Relaxed structures: ScZrF6

In ScZrF6, one Zr atom in 4 was replaced by Nb, Lu or Hf. All runs used one cell of 32 atoms, in which the atoms and the lattice relaxed.

ScZrF6 (Fm-3m), relaxed in PBEsol (VASP):
{"group": "Fm-3m", "cell": {"a": 8.225}, "sites": [["F", "24e", 0, 0, 0.2492], ["Sc", "4a", 0, 0, 0], ["Zr", "4b", 0, 0, 0.5]]}

Nb substituting for Zr in ScZrF6 (Fm-3m), 1 in 4, relaxed in r2SCAN (VASP):
{"group": "Pm-3m", "cell": {"a": 8.235}, "sites": [["F", "6e", 0, 0, 0.2489], ["F", "6f", 0.2468, 0.5, 0.5], ["F", "12h", 0, 0.2498, 0.5], ["Nb", "1b", 0.5, 0.5, 0.5], ["Sc", "1a", 0, 0, 0], ["Sc", "3c", 0, 0.5, 0.5], ["Zr", "3d", 0, 0, 0.5]]}

Nb substituting for Zr in ScZrF6 (Fm-3m), 1 in 4, relaxed in PBEsol (VASP):
{"group": "Pm-3m", "cell": {"a": 8.199}, "sites": [["F", "6e", 0, 0, 0.2492], ["F", "6f", 0.2483, 0.5, 0.5], ["F", "12h", 0, 0.2499, 0.5], ["Nb", "1b", 0.5, 0.5, 0.5], ["Sc", "1a", 0, 0, 0], ["Sc", "3c", 0, 0.5, 0.5], ["Zr", "3d", 0, 0, 0.5]]}

Lu substituting for Zr in ScZrF6 (Fm-3m), 1 in 4, relaxed in r2SCAN (VASP):
{"group": "Pm-3m", "cell": {"a": 8.277}, "sites": [["F", "6e", 0, 0, 0.2486], ["F", "6f", 0.2434, 0.5, 0.5], ["F", "12h", 0, 0.2504, 0.5], ["Lu", "1b", 0.5, 0.5, 0.5], ["Sc", "1a", 0, 0, 0], ["Sc", "3c", 0, 0.5, 0.5], ["Zr", "3d", 0, 0, 0.5]]}

Lu substituting for Zr in ScZrF6 (Fm-3m), 1 in 4, relaxed in PBEsol (VASP):
{"group": "Pm-3m", "cell": {"a": 8.244}, "sites": [["F", "6e", 0, 0, 0.249], ["F", "6f", 0.2432, 0.5, 0.5], ["F", "12h", 0, 0.2503, 0.5], ["Lu", "1b", 0.5, 0.5, 0.5], ["Sc", "1a", 0, 0, 0], ["Sc", "3c", 0, 0.5, 0.5], ["Zr", "3d", 0, 0, 0.5]]}

Hf substituting for Zr in ScZrF6 (Fm-3m), 1 in 4, relaxed in r2SCAN (VASP):
{"group": "Pm-3m", "cell": {"a": 8.251}, "sites": [["F", "6e", 0, 0, 0.2489], ["F", "6f", 0.2553, 0.5, 0.5], ["F", "12h", 0, 0.2519, 0.5], ["Hf", "1b", 0.5, 0.5, 0.5], ["Sc", "1a", 0, 0, 0], ["Sc", "3c", 0, 0.5, 0.5], ["Zr", "3d", 0, 0, 0.5]]}

Hf substituting for Zr in ScZrF6 (Fm-3m), 1 in 4, relaxed in PBEsol (VASP):
{"group": "Pm-3m", "cell": {"a": 8.219}, "sites": [["F", "6e", 0, 0, 0.249], ["F", "6f", 0.2548, 0.5, 0.5], ["F", "12h", 0, 0.2515, 0.5], ["Hf", "1b", 0.5, 0.5, 0.5], ["Sc", "1a", 0, 0, 0], ["Sc", "3c", 0, 0.5, 0.5], ["Zr", "3d", 0, 0, 0.5]]}
